Relaxed structures: Ag6Cu

In Ag6Cu, one Ag atom in 30 (site 1 of 3) was replaced by Cd or Au. All runs used one cell of 35 atoms, in which the atoms and the lattice relaxed.

Ag6Cu (I4/mmm), relaxed in SOGGA11 (VASP):
{"group": "I4/mmm", "cell": {"a": 2.96, "c": 28.165}, "sites": [["Ag", "4e", 0, 0, 0.1379], ["Ag", "4e", 0, 0, 0.2874], ["Ag", "4e", 0, 0, 0.437], ["Cu", "2a", 0, 0, 0]]}

Cd substituting for Ag (site 1 of 3) in Ag6Cu (I4/mmm), 1 in 30, relaxed in r2SCAN (our DFT code):
{"group": "I4", "cell": {"a": 6.457, "c": 27.729}, "sites": [["Ag", "2a", 0, 0, 0.087], ["Ag", "2a", 0, 0, 0.2374], ["Ag", "2a", 0, 0, 0.3632], ["Ag", "2a", 0, 0, 0.5122], ["Ag", "2a", 0, 0, 0.9377], ["Ag", "8c", 0.0978, 0.2994, 0.1622], ["Ag", "8c", 0.0999, 0.3, 0.8631], ["Ag", "8c", 0.1, 0.2999, 0.0121], ["Ag", "8c", 0.1, 0.3001, 0.4377], ["Ag", "8c", 0.1005, 0.3009, 0.7377], ["Ag", "8c", 0.1008, 0.301, 0.5867], ["Cd", "2a", 0, 0, 0.6621], ["Cu", "2a", 0, 0, 0.8004], ["Cu", "8c", 0.1, 0.2996, 0.3005]]}

Cd substituting for Ag (site 1 of 3) in Ag6Cu (I4/mmm), 1 in 30, relaxed in PBEsol (our DFT code):
{"group": "I4", "cell": {"a": 6.393, "c": 27.367}, "sites": [["Ag", "2a", 0, 0, 0.0868], ["Ag", "2a", 0, 0, 0.237], ["Ag", "2a", 0, 0, 0.3637], ["Ag", "2a", 0, 0, 0.5123], ["Ag", "2a", 0, 0, 0.938], ["Ag", "8c", 0.0978, 0.2994, 0.1619], ["Ag", "8c", 0.1, 0.3, 0.8636], ["Ag", "8c", 0.1, 0.3, 0.438], ["Ag", "8c", 0.1, 0.2999, 0.0122], ["Ag", "8c", 0.1006, 0.3009, 0.7372], ["Ag", "8c", 0.1008, 0.3011, 0.5866], ["Cd", "2a", 0, 0, 0.6617], ["Cu", "2a", 0, 0, 0.8004], ["Cu", "8c", 0.1001, 0.2997, 0.3005]]}

Cd substituting for Ag (site 1 of 3) in Ag6Cu (I4/mmm), 1 in 30, relaxed in SOGGA11 (VASP):
{"group": "I4", "cell": {"a": 6.603, "c": 28.479}, "sites": [["Ag", "2a", 0, 0, 0.0869], ["Ag", "2a", 0, 0, 0.2373], ["Ag", "2a", 0, 0, 0.3634], ["Ag", "2a", 0, 0, 0.5122], ["Ag", "2a", 0, 0, 0.9378], ["Ag", "8c", 0.0968, 0.2992, 0.162], ["Ag", "8c", 0.0998, 0.3, 0.8632], ["Ag", "8c", 0.1, 0.3001, 0.4378], ["Ag", "8c", 0.1, 0.2999, 0.0121], ["Ag", "8c", 0.1005, 0.3012, 0.7378], ["Ag", "8c", 0.101, 0.3013, 0.5866], ["Cd", "2a", 0, 0, 0.6619], ["Cu", "2a", 0, 0, 0.8004], ["Cu", "8c", 0.1001, 0.2993, 0.3005]]}

Au substituting for Ag (site 1 of 3) in Ag6Cu (I4/mmm), 1 in 30, relaxed in r2SCAN (our DFT code):
{"group": "I4", "cell": {"a": 6.478, "c": 27.434}, "sites": [["Ag", "2a", 0, 0, 0.0875], ["Ag", "2a", 0, 0, 0.2371], ["Ag", "2a", 0, 0, 0.3629], ["Ag", "2a", 0, 0, 0.5122], ["Ag", "2a", 0, 0, 0.9378], ["Ag", "8c", 0.0997, 0.3001, 0.0126], ["Ag", "8c", 0.0999, 0.3002, 0.5873], ["Ag", "8c", 0.1, 0.3, 0.7372], ["Ag", "8c", 0.1002, 0.3002, 0.4378], ["Ag", "8c", 0.1004, 0.3, 0.8629], ["Ag", "8c", 0.1009, 0.2994, 0.1622], ["Au", "2a", 0, 0, 0.6621], ["Cu", "2a", 0, 0, 0.8004], ["Cu", "8c", 0.0994, 0.3002, 0.3]]}

Au substituting for Ag (site 1 of 3) in Ag6Cu (I4/mmm), 1 in 30, relaxed in PBEsol (our DFT code):
{"group": "I4", "cell": {"a": 6.393, "c": 27.24}, "sites": [["Ag", "2a", 0, 0, 0.0874], ["Ag", "2a", 0, 0, 0.2365], ["Ag", "2a", 0, 0, 0.3634], ["Ag", "2a", 0, 0, 0.5124], ["Ag", "2a", 0, 0, 0.9381], ["Ag", "8c", 0.0997, 0.3001, 0.0127], ["Ag", "8c", 0.0999, 0.3001, 0.5872], ["Ag", "8c", 0.1, 0.3, 0.7367], ["Ag", "8c", 0.1001, 0.3001, 0.4381], ["Ag", "8c", 0.1002, 0.3, 0.8634], ["Ag", "8c", 0.1006, 0.2995, 0.1619], ["Au", "2a", 0, 0, 0.6618], ["Cu", "2a", 0, 0, 0.8003], ["Cu", "8c", 0.0994, 0.3001, 0.3]]}

Au substituting for Ag (site 1 of 3) in Ag6Cu (I4/mmm), 1 in 30, relaxed in SOGGA11 (VASP):
{"group": "I4", "cell": {"a": 6.604, "c": 28.209}, "sites": [["Ag", "2a", 0, 0, 0.0878], ["Ag", "2a", 0, 0, 0.2366], ["Ag", "2a", 0, 0, 0.3628], ["Ag", "2a", 0, 0, 0.5122], ["Ag", "2a", 0, 0, 0.9381], ["Ag", "8c", 0.0992, 0.2991, 0.5878], ["Ag", "8c", 0.0994, 0.3003, 0.013], ["Ag", "8c", 0.0994, 0.299, 0.7365], ["Ag", "8c", 0.1002, 0.3003, 0.438], ["Ag", "8c", 0.1005, 0.3, 0.863], ["Ag", "8c", 0.1039, 0.2998, 0.1621], ["Au", "2a", 0, 0, 0.6619], ["Cu", "2a", 0, 0, 0.8003], ["Cu", "8c", 0.0991, 0.3007, 0.2997]]}
